Relaxed structures: Na3SbS4

Films of Na3SbS4 with (001) faces were cut to different thicknesses. Each has the bulk's composition, and bare surfaces. Indices refer to the conventional cell of the ordered crystal (I-43m). The in-plane lattice was held at the bulk's, and all atoms relaxed.

Na3SbS4 (I-43m), relaxed in r2SCAN (VASP):
{"group": "I-43m", "cell": {"a": 7.165}, "sites": [["Na", "6b", 0, 0, 0.5], ["S", "8c", 0.1891, 0.1891, 0.8109], ["Sb", "2a", 0, 0, 0]]}

The (001) surface of Na3SbS4 (I-43m), 7.1 Å film, relaxed in r2SCAN (VASP):
16
Lattice="7.1641 0 0 0 7.1641 0 0 0 19.2719" pbc="T T F"
S 2.136 2.136 6.373
S 5.028 5.028 6.373
Sb 3.582 3.582 7.493
Na 3.582 0 7.635
Na 0 3.582 7.635
Na 0 0 8.338
S 4.964 2.2 8.863
S 2.2 4.964 8.863
S 1.382 1.382 10.409
S 5.782 5.782 10.409
Na 3.582 3.582 10.934
Na 3.582 0 11.637
Na 0 3.582 11.637
Sb 0 0 11.779
S 5.718 1.446 12.899
S 1.446 5.718 12.899

The (001) surface of Na3SbS4 (I-43m), 7.1 Å film, relaxed in PBEsol (VASP):
16
Lattice="7.1012 0 0 0 7.1012 0 0 0 19.2719" pbc="T T F"
S 2.108 2.108 6.422
S 4.993 4.993 6.422
Sb 3.551 3.551 7.565
Na 3.551 0 7.728
Na 0 3.551 7.728
Na 0 0 8.248
S 4.931 2.17 8.946
S 2.17 4.931 8.946
S 1.381 1.381 10.326
S 5.721 5.721 10.326
Na 3.551 3.551 11.024
Na 3.551 0 11.544
Na 0 3.551 11.544
Sb 0 0 11.707
S 5.658 1.443 12.85
S 1.443 5.658 12.85

The (001) surface of Na3SbS4 (I-43m), 10.7 Å film, relaxed in r2SCAN (VASP):
24
Lattice="7.1641 0 0 0 7.1641 0 0 0 22.8225" pbc="T T F"
S 2.16 2.16 6.439
S 5.004 5.004 6.439
Sb 3.582 3.582 7.63
Na 3.582 0 7.762
Na 0 3.582 7.762
Na 0 0 7.971
S 4.962 2.202 8.99
S 2.202 4.962 8.99
S 1.37 1.37 10.082
S 5.794 5.794 10.082
Sb 0 0 11.411
Na 3.582 0 11.411
Na 0 3.582 11.411
Na 3.582 3.582 11.411
S 5.794 1.37 12.74
S 1.37 5.794 12.74
S 2.202 2.202 13.833
S 4.962 4.962 13.833
Na 0 0 14.852
Na 3.582 0 15.061
Na 0 3.582 15.061
Sb 3.582 3.582 15.193
S 5.004 2.16 16.383
S 2.16 5.004 16.383

The (001) surface of Na3SbS4 (I-43m), 10.7 Å film, relaxed in PBEsol (VASP):
24
Lattice="7.1012 0 0 0 7.1012 0 0 0 22.8225" pbc="T T F"
S 2.132 2.132 6.486
S 4.97 4.97 6.486
Sb 3.551 3.551 7.694
Na 3.551 0 7.828
Na 0 3.551 7.828
Na 0 0 7.986
S 4.931 2.17 9.062
S 2.17 4.931 9.062
S 1.371 1.371 10.069
S 5.73 5.73 10.069
Sb 0 0 11.411
Na 3.551 0 11.411
Na 0 3.551 11.411
Na 3.551 3.551 11.411
S 5.73 1.371 12.754
S 1.371 5.73 12.754
S 2.17 2.17 13.76
S 4.931 4.931 13.76
Na 0 0 14.836
Na 3.551 0 14.995
Na 0 3.551 14.995
Sb 3.551 3.551 15.129
S 4.97 2.132 16.336
S 2.132 4.97 16.336

The (001) surface of Na3SbS4 (I-43m), 14.2 Å film, relaxed in r2SCAN (VASP):
32
Lattice="7.1641 0 0 0 7.1641 0 0 0 26.3731" pbc="T T F"
S 2.157 2.157 6.431
S 5.007 5.007 6.431
Sb 3.582 3.582 7.61
Na 3.582 0 7.757
Na 0 3.582 7.757
Na 0 0 7.997
S 4.962 2.202 8.972
S 2.202 4.962 8.972
S 1.354 1.354 10.086
S 5.81 5.81 10.086
Na 3.582 3.582 11.269
Na 3.582 0 11.407
Na 0 3.582 11.407
Sb 0 0 11.452
S 5.799 1.365 12.78
S 1.365 5.799 12.78
S 2.217 2.217 13.593
S 4.947 4.947 13.593
Sb 3.582 3.582 14.921
Na 3.582 0 14.966
Na 0 3.582 14.966
Na 0 0 15.104
S 4.936 2.228 16.287
S 2.228 4.936 16.287
S 1.38 1.38 17.401
S 5.784 5.784 17.401
Na 3.582 3.582 18.376
Na 3.582 0 18.616
Na 0 3.582 18.616
Sb 0 0 18.763
S 5.739 1.425 19.942
S 1.425 5.739 19.942

The (001) surface of Na3SbS4 (I-43m), 14.2 Å film, relaxed in PBEsol (VASP):
32
Lattice="7.1012 0 0 0 7.1012 0 0 0 26.3731" pbc="T T F"
S 2.128 2.128 6.478
S 4.974 4.974 6.478
Sb 3.551 3.551 7.675
Na 3.551 0 7.809
Na 0 3.551 7.809
Na 0 0 8.015
S 4.934 2.167 9.04
S 2.167 4.934 9.04
S 1.355 1.355 10.092
S 5.746 5.746 10.092
Na 3.551 3.551 11.29
Na 3.551 0 11.434
Na 0 3.551 11.434
Sb 0 0 11.471
S 5.733 1.369 12.81
S 1.369 5.733 12.81
S 2.182 2.182 13.563
S 4.919 4.919 13.563
Na 3.551 0 14.939
Na 0 3.551 14.939
Sb 3.551 3.551 14.902
Na 0 0 15.084
S 4.906 2.196 16.281
S 2.196 4.906 16.281
S 1.383 1.383 17.333
S 5.718 5.718 17.333
Na 3.551 3.551 18.358
Na 3.551 0 18.564
Na 0 3.551 18.564
Sb 0 0 18.698
S 5.678 1.423 19.895
S 1.423 5.678 19.895

The (001) surface of Na3SbS4 (I-43m), 17.8 Å film, relaxed in r2SCAN (VASP):
40
Lattice="7.1641 0 0 0 7.1641 0 0 0 29.9237" pbc="T T F"
S 2.157 2.157 6.403
S 5.008 5.008 6.403
Sb 3.582 3.582 7.583
Na 3.582 0 7.717
Na 0 3.582 7.717
Na 0 0 7.977
S 4.963 2.201 8.943
S 2.201 4.963 8.943
S 1.357 1.357 10.066
S 5.807 5.807 10.066
Na 3.582 3.582 11.267
Sb 0 0 11.424
Na 3.582 0 11.385
Na 0 3.582 11.385
S 5.794 1.37 12.745
S 1.37 5.794 12.745
S 2.234 2.234 13.594
S 4.93 4.93 13.594
Na 0 0 14.962
Na 3.582 0 14.962
Na 0 3.582 14.962
Sb 3.582 3.582 14.962
S 4.93 2.234 16.33
S 2.234 4.93 16.33
S 1.37 1.37 17.179
S 5.794 5.794 17.179
Sb 0 0 18.5
Na 3.582 0 18.539
Na 0 3.582 18.539
Na 3.582 3.582 18.656
S 5.807 1.357 19.858
S 1.357 5.807 19.858
S 2.201 2.201 20.981
S 4.963 4.963 20.981
Na 0 0 21.947
Na 3.582 0 22.206
Na 0 3.582 22.206
Sb 3.582 3.582 22.34
S 5.008 2.157 23.521
S 2.157 5.008 23.521

The (001) surface of Na3SbS4 (I-43m), 17.8 Å film, relaxed in PBEsol (VASP):
40
Lattice="7.1012 0 0 0 7.1012 0 0 0 29.9237" pbc="T T F"
S 2.128 2.128 6.478
S 4.973 4.973 6.478
Sb 3.551 3.551 7.677
Na 3.551 0 7.807
Na 0 3.551 7.807
Na 0 0 8.02
S 4.934 2.168 9.042
S 2.168 4.934 9.042
S 1.359 1.359 10.089
S 5.743 5.743 10.089
Na 3.551 3.551 11.317
Na 3.551 0 11.416
Na 0 3.551 11.416
Sb 0 0 11.46
S 5.726 1.375 12.788
S 1.375 5.726 12.788
S 2.198 2.198 13.585
S 4.903 4.903 13.585
Na 0 0 14.962
Na 3.551 0 14.962
Na 0 3.551 14.962
Sb 3.551 3.551 14.962
S 4.903 2.198 16.339
S 2.198 4.903 16.339
S 1.375 1.375 17.136
S 5.726 5.726 17.136
Sb 0 0 18.463
Na 3.551 0 18.508
Na 0 3.551 18.508
Na 3.551 3.551 18.607
S 5.743 1.359 19.834
S 1.359 5.743 19.834
S 2.168 2.168 20.882
S 4.934 4.934 20.882
Na 0 0 21.904
Na 3.551 0 22.117
Na 0 3.551 22.117
Sb 3.551 3.551 22.247
S 4.973 2.128 23.446
S 2.128 4.973 23.446
